Orthorhombic ZrTa3AlSn from first principles

This crystal was modelled from ZrTa3Ga2 (Fmm2) by replacing Ga by Sn, then making a 2 + 2 superlattice of Sn and Al (010) planes ({110} on the underlying tetragonal axes).

The geometry is from r2SCAN (VASP, 450 eV cutoff) under symmetry constraints. Values from PBEsol (VASP) and the machine-learned potential SevenNet-0 follow a separate relaxation.

Computing times, on virtual CPUs of a shared Intel Xeon server
Method | k-points | One run
r2SCAN (VASP) | 7×7×2 | 4.7 min on 16 CPUs
PBEsol (VASP) | 7×7×2 | 3.6 min on 12 CPUs
MGGAC (VASP) | 7×7×2 | 4.4 min on 16 CPUs
SevenNet-0 | n/a | under 1 s on 1 CPU
One run is the wall time to compute the 24-atom cell from scratch, at fixed geometry with those k-points, plus any analysis of its bands, orbitals and charges, which differs between methods.

The density of states is a broadened average over interpolated bands, and can be 20% or more from the value at the Fermi level itself.

The crystal is orthorhombic, Amm2 (No. 38), with a = 18.707 Å, b = 5.433 Å, c = 9.034 Å. Its sites are Al 8f (0.1202, 0.250, 0.402); Sn 8f (0.3703, 0.250, 0.400); Zr 4c (0.2411, 0, 0.004), 2b (1/2, 0, 0.499), 2a (0, 0, 0.510); Ta 4c (0.2389, 0, 0.318), 2b (1/2, 0, 0.815), 2a (0, 0, 0.822), 4c (0.1685, 0, 0.653), 4c (0.3142, 0, 0.651), 4c (0.4294, 0, 0.151), 4c (0.0758, 0, 0.153).

At 0 K, SevenNet-0 finds it unstable, with imaginary vibration at the zone centre (down to 38i cm⁻¹).

Formation energy (eV/atom): r2SCAN gives −0.052, PBEsol gives −0.035, SevenNet-0 gives −0.033
Volume per atom (Å³): r2SCAN gives 19.13, PBEsol gives 18.75, SevenNet-0 gives 19.50
Density of states within 0.4 eV of E_F (states/eV per atom): r2SCAN gives 0.60, PBEsol gives 0.65

It has no band gap in r2SCAN, and the states at the Fermi level are mainly Ta d.